Hexagonal LaLuO3 from first principles

The starting structure is that of La2O3 (P-62m), with half of the La replaced by Lu in one ordered arrangement.

The geometry is from PBEsol (VASP, 520 eV cutoff) under symmetry constraints. Single-point runs followed with the hybrid HSE03 (VASP).

Computing times, on virtual CPUs of a shared Intel Xeon server
Method | k-points | One run
PBEsol (VASP) | 5×5×8 | 69 s on 1 CPU
r2SCAN (VASP) | 5×5×8 | 2.7 min on 1 CPU
HSE03 (VASP) | 3×3×4 | 5.7 min on 2 CPUs
One run is the wall time to compute the 5-atom cell from scratch, at fixed geometry with those k-points, plus any analysis of its bands, orbitals and charges, which differs between methods.

For the thermal conductivity, force constants were fitted to randomly displaced supercells, with k-meshes of their own, for the phonons' Boltzmann equation with three-phonon, four-phonon and isotope scattering. The crystal is perfect, ordered and at its 0 K volume, and conduction by electrons is left out. With PBEsol, half of 51 measured crystals came within a fifth and nine in ten within a factor of 1.7, not counting the softest and most anharmonic, for which no value is given. A random alloy can conduct several times less than an ordered one. A learned potential lacks long-range dipole forces, and is typically 10 to 25% from DFT.

The crystal is hexagonal (P-6m2). Its primitive cell in JSON:
{"lattice_angstrom": [[6.0623, 0.0, 0.0], [-3.0312, 5.2501, 0.0], [0.0, 0.0, 3.0853]], "species": ["O", "O", "O", "La", "Lu"], "fractional": [[0.1571, 0.8429, 0.0], [0.6858, 0.8429, 0.0], [0.1571, 0.3142, 0.0], [0.3333, 0.6667, 0.5], [0.0, 0.0, 0.5]]}

At 0 K, PBEsol finds no imaginary vibration at the zone centre.

Band gap (eV): PBEsol gives 1.76, HSE03 gives 2.92
Formation energy (eV/atom): PBEsol gives −3.316
Volume per atom (Å³): PBEsol gives 19.64
Mean lattice thermal conductivity at 300 K (W/(m K)): PBEsol gives 11.2

In PBEsol the gap is indirect; the valence edge is mainly O p; the conduction edge is mainly La d and Lu d.

A sample of this composition has been made, with a cell that fits P-3m1 (Tromm et al., 2016).